Monoclinic Hf3WSi2 from first principles

Hf3WSi2 was derived from Ta3WSi2 (C2; itself made from Ta2Si by substitution) by replacing Ta by Hf.

How was it computed?
Structure relaxed by PBE in the program VASP. Relaxed separately: the machine-learned potential PET-MAD-S 1.6 and LAK (VASP).

Computing times, on virtual CPUs of a shared server
Method | k-points | Work | Runs | Total CPU time
PBE (VASP) | 6×6×4 | 4 cells of 12 atoms, relaxed | 17 | 58 min
LAK (VASP) | 6×6×4 | 4 cells of 12 atoms, relaxed | 15 | 3.4 h
PET-MAD-S 1.6 | n/a | 4 cells of 12 atoms, relaxed, some with phonons and elastic constants | 200 | 4.3 min
This crystal was computed as one of a series. A total includes any relaxation, mostly from another method's geometry, and further runs for band edges, spin states, other properties or references, whose cells and meshes can differ.

The density of states is a broadened average over interpolated bands, and can be 20% or more from the value at the Fermi level itself.

Where are the atoms?
{"space_group": "C2 (No. 5)", "abc_angstrom": [8.235, 6.353, 8.203], "angles": [90, 101.89, 90], "sites": [["Si", "2b", 0, 0.8692, 0.5], ["Si", "4c", 0.253, 0.3718, 0.2593], ["Si", "2a", 0, 0.3727, 0], ["Hf", "4c", 0.0454, 0.7119, 0.2102], ["Hf", "4c", 0.0474, 0.2238, 0.6969], ["Hf", "4c", 0.2026, 0.0307, 0.0447], ["W", "4c", 0.2852, 0.0409, 0.457]]}

What does the calculation predict?
Property | PBE | PET-MAD-S 1.6 | LAK
Formation energy (eV/atom) | −0.569 | −0.608 | n/a
Volume per atom (Å³) | 17.50 | 17.23 | 17.69
Bulk modulus (GPa) | n/a | 155 | n/a
Density of states within 0.4 eV of E_F (states/eV per atom) | 0.56 | n/a | 0.50

It has no band gap in PBE, and the states at the Fermi level are mainly Hf d and W d.

What is known of its stability?
At 0 K, PET-MAD-S 1.6 finds no imaginary vibration in a supercell of 48 atoms.